Crystal record: SbGaNAs (P3m1)

SbGaNAs was derived from InGaNAs (P3m1; itself made from GaN by substitution) by replacing In by Sb.

How was it computed?
Structure relaxed by PBEsol in the program Quantum ESPRESSO. Relaxed separately: the machine-learned potential PET-OMat-S and PBE (VASP).

Computing times, on virtual CPUs of a shared server
Method | k-points | One run
PBEsol (Quantum ESPRESSO) | 11×11×3 | 1.9 min on 8 CPUs
PBE (VASP) | 11×11×3 | not given
r2SCAN (VASP) | 11×11×3 | not given
PET-OMat-S | n/a | under 1 s on 1 CPU
One run is the wall time to compute the 8-atom cell from scratch, at fixed geometry with those k-points, plus any analysis of its bands, orbitals and charges, which differs between methods.

A machine-learned potential finds that this structure, once disturbed, distorts and gains at least 137 meV per atom. The density of states is a broadened average over interpolated bands, and can be 20% or more from the value at the Fermi level itself.

What does the calculation predict?
Property | Method and value
Formation energy (eV/atom) | PBEsol gives 0.253, PET-OMat-S gives 0.280, PBE gives 0.288
Volume per atom (Å³) | PBEsol gives 19.39, PET-OMat-S gives 20.87, PBE gives 20.62
Density of states at E_F (states/eV per atom) | PBEsol gives 0.32, PBE gives 0.30

It has no band gap in PBEsol.

What is known of its stability?
At 0 K, PET-OMat-S finds a vibration that is very soft or unstable. In PBEsol it is unstable against its elements.

Where are the atoms?
The crystal is trigonal (P3m1). Its primitive cell in JSON:
{"lattice_angstrom": [[1.7915, -3.1029, 0.0], [-3.5829, 0.0, 0.0], [0.0, 0.0, -13.9494]], "species": ["N", "N", "Ga", "Ga", "As", "As", "Sb", "Sb"], "fractional": [[0.0, 0.0, 0.5987], [0.0, 0.0, 0.0324], [0.0, 0.0, 0.7396], [0.6667, 0.3333, 0.9984], [0.6667, 0.3333, 0.819], [0.6667, 0.3333, 0.3271], [0.6667, 0.3333, 0.5344], [0.0, 0.0, 0.2005]]}